Relaxed structures: In2PSb

In In2PSb, one In atom in 14 (next to 1 P and 3 Sb) was replaced by Mg or Cd. All runs used one cell of 28 atoms, in which the atoms and the lattice relaxed.

Mg substituting for In (next to 1 P and 3 Sb) in In2PSb (R3m), 1 in 14, relaxed in PBEsol (VASP):
{"group": "R3", "cell": {"a": 11.466, "c": 21.813}, "sites": [["In", "3a", 0, 0, 0.0628], ["In", "9b", 0.047, 0.2379, 0.733], ["In", "9b", 0.0564, 0.2423, 0.2457], ["In", "9b", 0.1394, 0.7164, 0.5783], ["In", "9b", 0.1425, 0.7151, 0.064], ["Mg", "3a", 0, 0, 0.59], ["P", "3a", 0, 0, 0.7027], ["P", "9b", 0.0487, 0.2387, 0.3624], ["P", "9b", 0.143, 0.7156, 0.6953], ["Sb", "3a", 0, 0, 0.1931], ["Sb", "9b", 0.0497, 0.2416, 0.8623], ["Sb", "9b", 0.1535, 0.7107, 0.1927]]}

Cd substituting for In (next to 1 P and 3 Sb) in In2PSb (R3m), 1 in 14, relaxed in PBEsol (VASP):
{"group": "R3", "cell": {"a": 11.487, "c": 21.792}, "sites": [["Cd", "3a", 0, 0, 0.8419], ["In", "3a", 0, 0, 0.3655], ["In", "9b", 0.0484, 0.8092, 0.0307], ["In", "9b", 0.0486, 0.8071, 0.5165], ["In", "9b", 0.1429, 0.4293, 0.3631], ["In", "9b", 0.1461, 0.4259, 0.8491], ["P", "3a", 0, 0, 0.728], ["P", "9b", 0.0487, 0.8098, 0.3996], ["P", "9b", 0.1435, 0.4283, 0.7324], ["Sb", "3a", 0, 0, 0.2352], ["Sb", "9b", 0.0453, 0.8162, 0.9017], ["Sb", "9b", 0.1413, 0.426, 0.2334]]}
